Crystal record: WMo3S3Te5 (Cm)

The starting structure is that of MoTe2 (P6_3/mmc), with 3/8 of the Te replaced by S and 1/4 of the Mo replaced by W in one ordered arrangement.

r2SCAN+rVV10: meta-GGA DFT (our DFT code), gave the structure
HSEsol: hybrid DFT (our DFT code), at the r2SCAN+rVV10 geometry
rVV10: plane-wave DFT (our DFT code), relaxed for itself

Computing times, on virtual CPUs of a shared Intel Xeon (Granite Rapids) server
Method | k-points | One run
r2SCAN+rVV10 (our DFT code) | 8×5×8 | 2.8 min on 8 CPUs
r2SCAN+rVV10 (VASP) | 8×5×8 | not given
rVV10 (our DFT code) | 8×5×8 | 3.6 min on 4 CPUs
SCAN (VASP) | 8×5×8 | not given
HSEsol (our DFT code) | 4×3×4 | 3.9 min on 8 CPUs
One run is the wall time to compute the 12-atom cell from scratch, at fixed geometry with those k-points, plus any analysis of its bands, orbitals and charges, which differs between methods.

The HSEsol k-mesh misses a band edge, which was reached by a step of 0.20 eV along the r2SCAN+rVV10 bands. Spin-orbit coupling is left out of the properties listed below, though the crystal holds Te and W. The formation energy's elemental references include the S8 molecule. In r2SCAN+rVV10, the conduction edge lies off the points of symmetry and was only roughly located, which at times puts the electron mass 10% or more off.

The crystal is monoclinic (Cm). Its primitive cell in extended XYZ format, in Å:
12
Lattice="3.4021 0 0 0 -5.8634 0.0099 -1.7008 2.3541 -13.7502" pbc="T T T"
S 0 -2.19 -11.856
S 0 -2.189 -8.824
S 1.701 -1.306 -1.865
Mo 0 -4.053 -10.349
Mo 0 -2.224 -3.321
Mo 1.701 -1.323 -10.347
Te 0 -4.23 -5.123
Te 0 -4.23 -1.464
Te 1.701 -1.331 -5.246
Te 1.701 0.716 -12.18
Te 1.701 0.724 -8.548
W 1.701 -5.282 -3.306

Band gap (eV): r2SCAN+rVV10 gives 0.57, HSEsol gives 0.89, rVV10 gives 0.41
Formation energy (eV/atom): r2SCAN+rVV10 gives −0.516, rVV10 gives −0.407
Volume per atom (Å³): r2SCAN+rVV10 gives 22.85, rVV10 gives 23.56
Harmonic-mean electron mass (m_e): r2SCAN+rVV10 gives 0.626, rVV10 gives 0.651
Harmonic-mean hole mass (m_e): r2SCAN+rVV10 gives 1.91, rVV10 gives 1.92

In r2SCAN+rVV10 the gap is indirect; the conduction edge is mainly Mo d.